Relaxed structures: Mo4S5Se3

The S and Se atoms of Mo4S5Se3 were arranged in different patterns on the sites that they share. All patterns used one cell of 12 atoms with 8 of these sites, and the atoms and the lattice relaxed.

Mo4S5Se3 (Pm), Pm order with 50% unlike pairs, relaxed in PBE+D3(BJ) (GPAW):
{"group": "Pm", "cell": {"a": 5.526, "b": 3.195, "c": 12.393, "beta": 90.44}, "sites": [["Mo", "1a", 0.169, 0, 0.2461], ["Mo", "1a", 0.8281, 0, 0.7518], ["Mo", "1b", 0.3285, 0.5, 0.7517], ["Mo", "1b", 0.6744, 0.5, 0.2456], ["S", "1a", 0.1637, 0, 0.8753], ["S", "1a", 0.8366, 0, 0.1201], ["S", "1a", 0.8396, 0, 0.3711], ["S", "1b", 0.3356, 0.5, 0.1223], ["S", "1b", 0.6597, 0.5, 0.6281], ["Se", "1a", 0.1587, 0, 0.613], ["Se", "1b", 0.342, 0.5, 0.3842], ["Se", "1b", 0.6641, 0.5, 0.8908]]}

Mo4S5Se3 (Pm), Pm order with 50% unlike pairs, relaxed in LDA (CP2K):
{"group": "Pm", "cell": {"a": 5.499, "b": 3.179, "c": 12.378, "beta": 90.48}, "sites": [["Mo", "1a", 0.169, 0, 0.2454], ["Mo", "1a", 0.8281, 0, 0.7525], ["Mo", "1b", 0.3284, 0.5, 0.7523], ["Mo", "1b", 0.6744, 0.5, 0.2449], ["S", "1a", 0.1639, 0, 0.8751], ["S", "1a", 0.8366, 0, 0.1201], ["S", "1a", 0.8398, 0, 0.3696], ["S", "1b", 0.3354, 0.5, 0.1224], ["S", "1b", 0.6596, 0.5, 0.6298], ["Se", "1a", 0.1584, 0, 0.6143], ["Se", "1b", 0.3422, 0.5, 0.3829], ["Se", "1b", 0.6642, 0.5, 0.8908]]}

Mo4S5Se3 (Pm), Pm order with 55% unlike pairs, relaxed in PBE+D3(BJ) (GPAW):
{"group": "Pm", "cell": {"a": 5.524, "b": 3.195, "c": 12.358, "beta": 90.47}, "sites": [["Mo", "1a", 0.1604, 0, 0.7613], ["Mo", "1a", 0.836, 0, 0.2569], ["Mo", "1b", 0.3355, 0.5, 0.2564], ["Mo", "1b", 0.6551, 0.5, 0.7619], ["S", "1a", 0.1663, 0, 0.1326], ["S", "1a", 0.8278, 0, 0.8854], ["S", "1b", 0.3228, 0.5, 0.6362], ["S", "1b", 0.3252, 0.5, 0.8879], ["S", "1b", 0.6705, 0.5, 0.3803], ["Se", "1a", 0.1729, 0, 0.3961], ["Se", "1a", 0.8208, 0, 0.6227], ["Se", "1b", 0.6672, 0.5, 0.1173]]}

Mo4S5Se3 (Pm), Pm order with 55% unlike pairs, relaxed in LDA (CP2K):
{"group": "Pm", "cell": {"a": 5.498, "b": 3.179, "c": 12.342, "beta": 90.49}, "sites": [["Mo", "1a", 0.1598, 0, 0.7619], ["Mo", "1a", 0.8366, 0, 0.2563], ["Mo", "1b", 0.336, 0.5, 0.2559], ["Mo", "1b", 0.6544, 0.5, 0.7625], ["S", "1a", 0.1669, 0, 0.1329], ["S", "1a", 0.8272, 0, 0.8851], ["S", "1b", 0.322, 0.5, 0.6376], ["S", "1b", 0.325, 0.5, 0.8878], ["S", "1b", 0.6714, 0.5, 0.3787], ["Se", "1a", 0.1734, 0, 0.3949], ["Se", "1a", 0.8202, 0, 0.6239], ["Se", "1b", 0.6675, 0.5, 0.1173]]}

Mo4S5Se3 (Pm), Pm order with 35% unlike pairs, relaxed in PBE+D3(BJ) (GPAW):
{"group": "Pm", "cell": {"a": 5.53, "b": 3.194, "c": 12.326, "beta": 90.01}, "sites": [["Mo", "1a", 0.166, 0, 0.2387], ["Mo", "1a", 0.8303, 0, 0.743], ["Mo", "1b", 0.33, 0.5, 0.7428], ["Mo", "1b", 0.6605, 0.5, 0.2388], ["S", "1a", 0.1632, 0, 0.617], ["S", "1a", 0.1643, 0, 0.869], ["S", "1b", 0.3297, 0.5, 0.114], ["S", "1b", 0.6629, 0.5, 0.8687], ["S", "1b", 0.6637, 0.5, 0.6171], ["Se", "1a", 0.83, 0, 0.1008], ["Se", "1a", 0.8304, 0, 0.3764], ["Se", "1b", 0.3295, 0.5, 0.3787]]}

Mo4S5Se3 (Pm), Pm order with 35% unlike pairs, relaxed in LDA (CP2K):
{"group": "Pm", "cell": {"a": 5.502, "b": 3.178, "c": 12.309, "beta": 90.03}, "sites": [["Mo", "1a", 0.166, 0, 0.2382], ["Mo", "1a", 0.8305, 0, 0.7436], ["Mo", "1b", 0.3301, 0.5, 0.7433], ["Mo", "1b", 0.6602, 0.5, 0.2383], ["S", "1a", 0.1633, 0, 0.6183], ["S", "1a", 0.1645, 0, 0.8689], ["S", "1b", 0.3295, 0.5, 0.1143], ["S", "1b", 0.6631, 0.5, 0.8686], ["S", "1b", 0.6638, 0.5, 0.6183], ["Se", "1a", 0.8298, 0, 0.1009], ["Se", "1a", 0.8302, 0, 0.375], ["Se", "1b", 0.3295, 0.5, 0.3774]]}

Mo4S5Se3 (Pm), Pm order with 25% unlike pairs, relaxed in PBE+D3(BJ) (GPAW):
{"group": "Pm", "cell": {"a": 5.531, "b": 3.195, "c": 12.332, "beta": 90.01}, "sites": [["Mo", "1a", 0.1631, 0, 0.7667], ["Mo", "1a", 0.8273, 0, 0.2515], ["Mo", "1b", 0.3329, 0.5, 0.2513], ["Mo", "1b", 0.6635, 0.5, 0.7671], ["S", "1a", 0.163, 0, 0.1272], ["S", "1a", 0.8303, 0, 0.8916], ["S", "1b", 0.3297, 0.5, 0.8915], ["S", "1b", 0.6635, 0.5, 0.3773], ["S", "1b", 0.6639, 0.5, 0.1249], ["Se", "1a", 0.1635, 0, 0.3901], ["Se", "1a", 0.829, 0, 0.6276], ["Se", "1b", 0.3307, 0.5, 0.628]]}

Mo4S5Se3 (Pm), Pm order with 25% unlike pairs, relaxed in LDA (CP2K):
{"group": "Pm", "cell": {"a": 5.503, "b": 3.179, "c": 12.319, "beta": 90.02}, "sites": [["Mo", "1a", 0.163, 0, 0.7685], ["Mo", "1a", 0.8274, 0, 0.2497], ["Mo", "1b", 0.333, 0.5, 0.2496], ["Mo", "1b", 0.6634, 0.5, 0.7689], ["S", "1a", 0.1632, 0, 0.1262], ["S", "1a", 0.8302, 0, 0.8926], ["S", "1b", 0.3297, 0.5, 0.8925], ["S", "1b", 0.6636, 0.5, 0.3745], ["S", "1b", 0.6638, 0.5, 0.1238], ["Se", "1a", 0.1635, 0, 0.3877], ["Se", "1a", 0.829, 0, 0.6302], ["Se", "1b", 0.3306, 0.5, 0.6305]]}
